Relaxed structures: Ag6InSn

One point defect at a time was put into Ag6InSn: Ag vacancy (next to 8 Ag and 4 In); In vacancy. The perfect cell has 32 atoms. Its lattice was held, and the atoms relaxed.

A neutral Ag vacancy (next to 8 Ag and 4 In) in Ag6InSn (P4/mmm), 32-atom cell, relaxed in PBE (VASP):
{"group": "I4/mmm", "cell": {"a": 8.49, "c": 17.054}, "sites": [["Ag", "2a", 0, 0, 0], ["Ag", "4c", 0, 0.5, 0], ["Ag", "4d", 0, 0.5, 0.25], ["Ag", "4e", 0, 0, 0.2509], ["Ag", "16n", 0, 0.2482, 0.377], ["Ag", "16n", 0, 0.2497, 0.1231], ["In", "8h", 0.2436, 0.2436, 0.5], ["Sn", "8f", 0.25, 0.25, 0.25]]}

A neutral In vacancy in Ag6InSn (P4/mmm), 32-atom cell, relaxed in PBE (VASP):
{"group": "I4/mmm", "cell": {"a": 8.49, "c": 17.054}, "sites": [["Ag", "8f", 0.25, 0.25, 0.25], ["Ag", "8h", 0.2491, 0.2491, 0.5], ["Ag", "16n", 0, 0.2474, 0.1191], ["Ag", "16n", 0, 0.2484, 0.3741], ["In", "2b", 0, 0, 0.5], ["In", "4c", 0, 0.5, 0], ["Sn", "4d", 0, 0.5, 0.25], ["Sn", "4e", 0, 0, 0.2418]]}
